Relaxed structures: CrRh

Hydrostatic pressure was applied to CrRh. The atoms and the lattice relaxed at each pressure.

CrRh (Pmma), relaxed in r2SCAN+rVV10 (our DFT code):
{"group": "Pmma", "cell": {"a": 4.145, "b": 2.632, "c": 4.567}, "sites": [["Cr", "2e", 0.25, 0, 0.8392], ["Rh", "2f", 0.25, 0.5, 0.3181]]}

CrRh (Pmma), relaxed in HSE06 (our DFT code):
{"group": "Pmma", "cell": {"a": 4.091, "b": 2.627, "c": 4.59}, "sites": [["Cr", "2e", 0.25, 0, 0.847], ["Rh", "2f", 0.25, 0.5, 0.3178]]}

CrRh (Pmma), relaxed in BLYP (SIESTA):
{"group": "Pmma", "cell": {"a": 4.223, "b": 2.701, "c": 4.711}, "sites": [["Cr", "2e", 0.25, 0, 0.8429], ["Rh", "2f", 0.25, 0.5, 0.316]]}

CrRh (Pmma), at 2 GPa, relaxed in r2SCAN (our DFT code):
{"group": "Pmma", "cell": {"a": 4.145, "b": 2.633, "c": 4.57}, "sites": [["Cr", "2e", 0.25, 0, 0.8394], ["Rh", "2f", 0.25, 0.5, 0.318]]}

CrRh (Pmma), at 2 GPa, relaxed in PBEsol (our DFT code):
{"group": "Pmma", "cell": {"a": 4.134, "b": 2.621, "c": 4.541}, "sites": [["Cr", "2e", 0.25, 0, 0.8379], ["Rh", "2f", 0.25, 0.5, 0.3184]]}

CrRh (Pmma), at 2 GPa, relaxed in r2SCAN+rVV10 (our DFT code):
{"group": "Pmma", "cell": {"a": 4.137, "b": 2.627, "c": 4.555}, "sites": [["Cr", "2e", 0.25, 0, 0.839], ["Rh", "2f", 0.25, 0.5, 0.3182]]}

CrRh (Pmma), at 2 GPa, relaxed in HSE06 (our DFT code):
{"group": "Pmma", "cell": {"a": 4.085, "b": 2.621, "c": 4.576}, "sites": [["Cr", "2e", 0.25, 0, 0.8462], ["Rh", "2f", 0.25, 0.5, 0.318]]}

CrRh (Pmma), at 2 GPa, relaxed in BLYP (SIESTA):
{"group": "Pmma", "cell": {"a": 4.216, "b": 2.693, "c": 4.692}, "sites": [["Cr", "2e", 0.25, 0, 0.8422], ["Rh", "2f", 0.25, 0.5, 0.3163]]}

CrRh (Pmma), at 4 GPa, relaxed in r2SCAN (our DFT code):
{"group": "Pmma", "cell": {"a": 4.138, "b": 2.627, "c": 4.558}, "sites": [["Cr", "2e", 0.25, 0, 0.8392], ["Rh", "2f", 0.25, 0.5, 0.3182]]}

CrRh (Pmma), at 4 GPa, relaxed in PBEsol (our DFT code):
{"group": "Pmma", "cell": {"a": 4.126, "b": 2.616, "c": 4.53}, "sites": [["Cr", "2e", 0.25, 0, 0.8378], ["Rh", "2f", 0.25, 0.5, 0.3186]]}

CrRh (Pmma), at 4 GPa, relaxed in r2SCAN+rVV10 (our DFT code):
{"group": "Pmma", "cell": {"a": 4.129, "b": 2.621, "c": 4.543}, "sites": [["Cr", "2e", 0.25, 0, 0.8388], ["Rh", "2f", 0.25, 0.5, 0.3184]]}

CrRh (Pmma), at 4 GPa, relaxed in HSE06 (our DFT code):
{"group": "Pmma", "cell": {"a": 4.079, "b": 2.615, "c": 4.562}, "sites": [["Cr", "2e", 0.25, 0, 0.8457], ["Rh", "2f", 0.25, 0.5, 0.3182]]}

CrRh (Pmma), at 4 GPa, relaxed in BLYP (SIESTA):
{"group": "Pmma", "cell": {"a": 4.207, "b": 2.686, "c": 4.676}, "sites": [["Cr", "2e", 0.25, 0, 0.8417], ["Rh", "2f", 0.25, 0.5, 0.3165]]}

CrRh (Pmma), at 6 GPa, relaxed in r2SCAN (our DFT code):
{"group": "Pmma", "cell": {"a": 4.13, "b": 2.622, "c": 4.547}, "sites": [["Cr", "2e", 0.25, 0, 0.839], ["Rh", "2f", 0.25, 0.5, 0.3183]]}

CrRh (Pmma), at 6 GPa, relaxed in PBEsol (our DFT code):
{"group": "Pmma", "cell": {"a": 4.119, "b": 2.61, "c": 4.519}, "sites": [["Cr", "2e", 0.25, 0, 0.8377], ["Rh", "2f", 0.25, 0.5, 0.3187]]}

CrRh (Pmma), at 6 GPa, relaxed in MS-B86bl (VASP):
{"group": "Pmma", "cell": {"a": 4.129, "b": 2.618, "c": 4.535}, "sites": [["Cr", "2e", 0.25, 0, 0.8389], ["Rh", "2f", 0.25, 0.5, 0.3192]]}

CrRh (Pmma), at 6 GPa, relaxed in r2SCAN+rVV10 (our DFT code):
{"group": "Pmma", "cell": {"a": 4.122, "b": 2.615, "c": 4.532}, "sites": [["Cr", "2e", 0.25, 0, 0.8386], ["Rh", "2f", 0.25, 0.5, 0.3185]]}

CrRh (Pmma), at 6 GPa, relaxed in HSE06 (our DFT code):
{"group": "Pmma", "cell": {"a": 4.073, "b": 2.609, "c": 4.55}, "sites": [["Cr", "2e", 0.25, 0, 0.8453], ["Rh", "2f", 0.25, 0.5, 0.3183]]}

CrRh (Pmma), at 6 GPa, relaxed in BLYP (SIESTA):
{"group": "Pmma", "cell": {"a": 4.199, "b": 2.679, "c": 4.66}, "sites": [["Cr", "2e", 0.25, 0, 0.8412], ["Rh", "2f", 0.25, 0.5, 0.3168]]}
